Relaxed structures: CoNiSi2

The outermost plane of Co on both faces of a (010) film of CoNiSi2 was replaced by Ru, Ir or Pt. The film has 16 atoms in its cell. They relaxed, at the in-plane lattice that an earlier step gave it.

A (010) film of CoNiSi2, about 12 Å thick (on the ordered crystal's own axes), relaxed in PBEsol (Quantum ESPRESSO):
16
Lattice="5.2022 0 0 0 3.0938 0 0 0 23.8419" pbc="T T F"
Co 5.071 1.547 6.653
Si 3.596 0 7.182
Si 1.632 1.547 7.944
Ni 0.042 0 8.748
Ni 2.636 0 9.355
Si 4.264 1.547 10.12
Si 0.985 0 10.932
Co 2.584 1.547 11.593
Co 5.185 1.547 12.249
Si 3.586 0 12.91
Si 1.663 1.547 13.722
Ni 0.035 0 14.487
Ni 2.643 0 15.094
Si 4.233 1.547 15.898
Si 0.995 0 16.66
Co 2.469 1.547 17.189

A (010) film of CoNiSi2, about 12 Å thick (on the ordered crystal's own axes), with Ru for the outermost Co, relaxed in PBEsol (Quantum ESPRESSO):
16
Lattice="5.2022 0 0 0 3.0938 0 0 0 23.5561" pbc="T T F"
Ru 5.137 1.547 6.323
Si 3.583 0 7.024
Si 1.63 1.547 7.807
Ni 0.024 0 8.604
Ni 2.63 0 9.208
Si 4.257 1.547 9.978
Si 0.975 0 10.779
Co 2.574 1.547 11.453
Co 5.175 1.547 12.104
Si 3.576 0 12.777
Si 1.656 1.547 13.579
Ni 0.028 0 14.349
Ni 2.625 0 14.952
Si 4.231 1.547 15.749
Si 0.982 0 16.532
Ru 2.536 1.547 17.234

A (010) film of CoNiSi2, about 12 Å thick (on the ordered crystal's own axes), with Ir for the outermost Co, relaxed in PBEsol (Quantum ESPRESSO):
16
Lattice="5.2022 0 0 0 3.0938 0 0 0 23.5561" pbc="T T F"
Ir 5.122 1.547 6.349
Si 3.539 0 6.998
Si 1.649 1.547 7.815
Ni 0.029 0 8.607
Ni 2.642 0 9.205
Si 4.259 1.547 9.984
Si 0.986 0 10.784
Co 2.582 1.547 11.456
Co 5.183 1.547 12.1
Si 3.587 0 12.772
Si 1.658 1.547 13.572
Ni 0.041 0 14.351
Ni 2.63 0 14.95
Si 4.25 1.547 15.741
Si 0.938 0 16.558
Ir 2.521 1.547 17.207

A (010) film of CoNiSi2, about 12 Å thick (on the ordered crystal's own axes), with Pt for the outermost Co, relaxed in PBEsol (Quantum ESPRESSO):
16
Lattice="5.2022 0 0 0 3.0938 0 0 0 23.5561" pbc="T T F"
Pt 5.106 1.547 6.364
Si 3.468 0 6.973
Si 1.686 1.547 7.831
Ni 0.039 0 8.592
Ni 2.657 0 9.226
Si 4.269 1.547 9.985
Si 0.993 0 10.788
Co 2.59 1.547 11.454
Co 5.191 1.547 12.102
Si 3.594 0 12.768
Si 1.668 1.547 13.572
Ni 0.055 0 14.33
Ni 2.64 0 14.964
Si 4.287 1.547 15.725
Si 0.867 0 16.583
Pt 2.505 1.547 17.193
